Crystal record: Co2Pd3PtNi2 (Amm2)

Co2Pd3PtNi2 was derived from CoPt2Ni (Cmmm; itself made from CoPt by substitution) by replacing 75% of the Pt by Pd in an ordered pattern.

Structure relaxed by PBEsol in the program VASP. Relaxed separately: the machine-learned potential PET-OMat-S.

Computing times, on virtual CPUs of a shared Intel Xeon (Granite Rapids) server
Method | k-points | One run
PBEsol (VASP) | 7×7×13 | 2.8 min on 6 CPUs
PET-OMat-S | n/a | under 1 s on 1 CPU
One run is the wall time to compute the 8-atom cell from scratch, at fixed geometry with those k-points, plus any analysis of its bands, orbitals and charges, which differs between methods.

The density of states is a broadened average over interpolated bands, and can be 20% or more from the value at the Fermi level itself. The spins were started parallel, and another order may lie lower.

Formation energy (eV/atom): PBEsol gives 0.017, PET-OMat-S gives 0.005
Spin moment per atom (μB): PBEsol gives 0.82
Volume per atom (Å³): PBEsol gives 12.70, PET-OMat-S gives 13.25
Bulk modulus (GPa): PET-OMat-S gives 160
Density of states within 0.4 eV of E_F (states/eV per atom): PBEsol gives 1.33

It has no band gap in PBEsol, and the states at the Fermi level are mainly Co d, Ni d and Pd d.

At 0 K, PET-OMat-S finds a vibration that is very soft or unstable. Its PBEsol energy of mixing from CoPt2Ni and CoPd2Ni in the Cmmm structure is −5 meV/atom.

The crystal is orthorhombic (Amm2). Its primitive cell in fractional coordinates:
a, b, c = 7.684, 7.684, 2.653 Å; α, β, γ = 90°, 90°, 139.57°
Co 0.8793 0.128 0
Co 0.128 0.8793 0
Ni 0.3718 0.6228 0
Ni 0.6228 0.3718 0
Pd 0.7498 0.7498 0.5
Pd 0.5012 0.9986 0.5
Pd 0.9986 0.5012 0.5
Pt 0.2486 0.2486 0.5